Relaxed structures: Hf2V

Biaxial strain was applied to Hf2V in the (0001) plane. Positive strain is tensile. The atoms and the rest of the lattice relaxed, so that the only stress is the imposed one.

Hf2V (P-3m1), -2% biaxial strain in the (0001) plane, relaxed in PBE (VASP):
{"group": "P-3m1", "cell": {"a": 3.081, "c": 14.035}, "sites": [["Hf", "2d", "1/3", "2/3", 0.409], ["Hf", "2d", "1/3", "2/3", 0.7806], ["V", "2d", "1/3", "2/3", 0.0602]]}

Hf2V (P-3m1), -1% biaxial strain in the (0001) plane, relaxed in PBE (VASP):
{"group": "P-3m1", "cell": {"a": 3.112, "c": 13.922}, "sites": [["Hf", "2d", "1/3", "2/3", 0.4091], ["Hf", "2d", "1/3", "2/3", 0.7807], ["V", "2d", "1/3", "2/3", 0.0602]]}

Hf2V (P-3m1), +1% biaxial strain in the (0001) plane, relaxed in PBE (VASP):
{"group": "P-3m1", "cell": {"a": 3.175, "c": 13.683}, "sites": [["Hf", "2d", "1/3", "2/3", 0.409], ["Hf", "2d", "1/3", "2/3", 0.7807], ["V", "2d", "1/3", "2/3", 0.0603]]}

Hf2V (P-3m1), +2% biaxial strain in the (0001) plane, relaxed in PBE (VASP):
{"group": "P-3m1", "cell": {"a": 3.206, "c": 13.568}, "sites": [["Hf", "2d", "1/3", "2/3", 0.4086], ["Hf", "2d", "1/3", "2/3", 0.7806], ["V", "2d", "1/3", "2/3", 0.0603]]}

Hf2V (P-3m1), +2% biaxial strain in the (0001) plane, other dimensions held, relaxed in PBE (VASP):
{"group": "P-3m1", "cell": {"a": 3.206, "c": 13.802}, "sites": [["Hf", "2d", "1/3", "2/3", 0.4093], ["Hf", "2d", "1/3", "2/3", 0.7814], ["V", "2d", "1/3", "2/3", 0.06]]}
